Relaxed structures: PdZrSb2

The outermost plane of Sb on both faces of a (100) film of PdZrSb2 was replaced by As, Sn or Bi. The film has 16 atoms in its cell. They relaxed, at the in-plane lattice that an earlier step gave it.

A (100) film of PdZrSb2, about 8 Å thick (on the ordered crystal's own axes), relaxed in PBEsol:
16
Lattice="4.2285 0 0 0 9.2153 0 0 0 19.3428" pbc="T T F"
Sb 0 1.423 6.254
Sb 2.114 4.716 6.324
Pd 2.114 9.129 6.719
Zr 0 6.91 6.912
Zr 2.114 2.312 8.46
Sb 0 4.544 8.536
Pd 0 0.058 8.621
Sb 2.114 7.471 8.758
Sb 0 1.744 10.585
Pd 2.114 9.157 10.722
Sb 2.114 4.671 10.806
Zr 0 6.903 10.883
Zr 2.114 2.305 12.43
Pd 0 0.086 12.624
Sb 0 4.5 13.018
Sb 2.114 7.792 13.089

A (100) film of PdZrSb2, about 8 Å thick (on the ordered crystal's own axes), relaxed in r2SCAN:
16
Lattice="4.2285 0 0 0 9.2153 0 0 0 19.3428" pbc="T T F"
Sb 0 1.392 6.168
Sb 2.114 4.72 6.228
Pd 2.114 9.114 6.651
Zr 0 6.868 6.875
Zr 2.114 2.312 8.39
Sb 0 4.534 8.524
Pd 0 0.072 8.592
Sb 2.114 7.509 8.74
Sb 0 1.706 10.603
Sb 2.114 4.681 10.819
Pd 2.114 9.144 10.751
Zr 0 6.904 10.953
Zr 2.114 2.347 12.468
Pd 0 0.101 12.692
Sb 0 4.495 13.115
Sb 2.114 7.823 13.174

A (100) film of PdZrSb2, about 8 Å thick (on the ordered crystal's own axes), with As for the outermost Sb, relaxed in PBEsol:
16
Lattice="4.2285 0 0 0 9.2153 0 0 0 19.8323" pbc="T T F"
As 0 1.341 6.764
As 2.114 4.837 6.834
Pd 2.114 0.041 6.974
Zr 0 6.81 7.169
Zr 2.114 2.386 8.641
Sb 0 4.546 8.828
Pd 0 0.038 8.887
Sb 2.114 7.505 8.975
Sb 0 1.71 10.857
Pd 2.114 9.177 10.945
Sb 2.114 4.669 11.005
Zr 0 6.829 11.191
Zr 2.114 2.405 12.664
Pd 0 9.175 12.858
As 0 4.379 12.998
As 2.114 7.874 13.068

A (100) film of PdZrSb2, about 8 Å thick (on the ordered crystal's own axes), with As for the outermost Sb, relaxed in r2SCAN:
16
Lattice="4.2285 0 0 0 9.2153 0 0 0 19.8323" pbc="T T F"
As 0 1.37 6.706
As 2.114 4.82 6.688
Pd 2.114 0.042 6.868
Zr 0 6.697 7.106
Zr 2.114 2.396 8.496
Sb 0 4.531 8.845
Pd 0 0.056 8.855
Sb 2.114 7.571 8.916
Sb 0 1.644 10.917
Sb 2.114 4.685 10.987
Pd 2.114 9.159 10.977
Zr 0 6.819 11.336
Zr 2.114 2.519 12.726
Pd 0 9.173 12.965
As 0 4.396 13.144
As 2.114 7.846 13.126

A (100) film of PdZrSb2, about 8 Å thick (on the ordered crystal's own axes), with Sn for the outermost Sb, relaxed in PBEsol:
16
Lattice="4.2285 0 0 0 9.2153 0 0 0 19.8323" pbc="T T F"
Sn 0 1.528 6.398
Sn 2.114 4.452 6.536
Pd 2.114 9.18 6.971
Zr 0 7.034 7.109
Sb 0 4.522 8.673
Pd 0 0.111 8.833
Zr 2.114 2.255 8.864
Sb 2.114 7.447 8.949
Sb 0 1.769 10.883
Zr 0 6.961 10.968
Pd 2.114 9.104 10.999
Sb 2.114 4.693 11.159
Zr 2.114 2.182 12.723
Pd 0 0.036 12.861
Sn 0 4.763 13.297
Sn 2.114 7.687 13.434

A (100) film of PdZrSb2, about 8 Å thick (on the ordered crystal's own axes), with Sn for the outermost Sb, relaxed in r2SCAN:
16
Lattice="4.2285 0 0 0 9.2153 0 0 0 19.8323" pbc="T T F"
Sn 0 1.488 6.251
Sn 2.114 4.391 6.47
Pd 2.114 9.168 6.89
Zr 0 7.038 7.072
Sb 0 4.511 8.613
Pd 0 0.162 8.762
Zr 2.114 2.249 8.837
Sb 2.114 7.494 8.934
Sb 0 1.722 10.898
Zr 0 6.966 10.996
Pd 2.114 9.053 11.07
Sb 2.114 4.704 11.219
Zr 2.114 2.177 12.76
Pd 0 0.047 12.942
Sn 0 4.825 13.362
Sn 2.114 7.727 13.581

A (100) film of PdZrSb2, about 8 Å thick (on the ordered crystal's own axes), with Bi for the outermost Sb, relaxed in PBEsol:
16
Lattice="4.2285 0 0 0 9.2153 0 0 0 19.8323" pbc="T T F"
Bi 0 1.505 6.34
Bi 2.114 4.678 6.386
Pd 2.114 9.103 6.991
Zr 0 6.966 7.168
Sb 0 4.529 8.738
Zr 2.114 2.277 8.758
Pd 0 0.084 8.857
Sb 2.114 7.435 9.011
Sb 0 1.78 10.821
Pd 2.114 9.131 10.976
Sb 2.114 4.686 11.094
Zr 0 6.938 11.075
Zr 2.114 2.249 12.664
Pd 0 0.112 12.841
Bi 0 4.538 13.447
Bi 2.114 7.711 13.492

A (100) film of PdZrSb2, about 8 Å thick (on the ordered crystal's own axes), with Bi for the outermost Sb, relaxed in r2SCAN:
16
Lattice="4.2285 0 0 0 9.2153 0 0 0 19.8323" pbc="T T F"
Bi 0 1.48 6.231
Bi 2.114 4.705 6.257
Pd 2.114 9.111 6.928
Zr 0 6.931 7.137
Zr 2.114 2.281 8.704
Sb 0 4.511 8.71
Pd 0 0.111 8.812
Sb 2.114 7.478 8.996
Sb 0 1.737 10.837
Pd 2.114 9.104 11.02
Sb 2.114 4.704 11.122
Zr 0 6.935 11.128
Zr 2.114 2.284 12.695
Pd 0 0.104 12.904
Bi 0 4.511 13.575
Bi 2.114 7.735 13.602
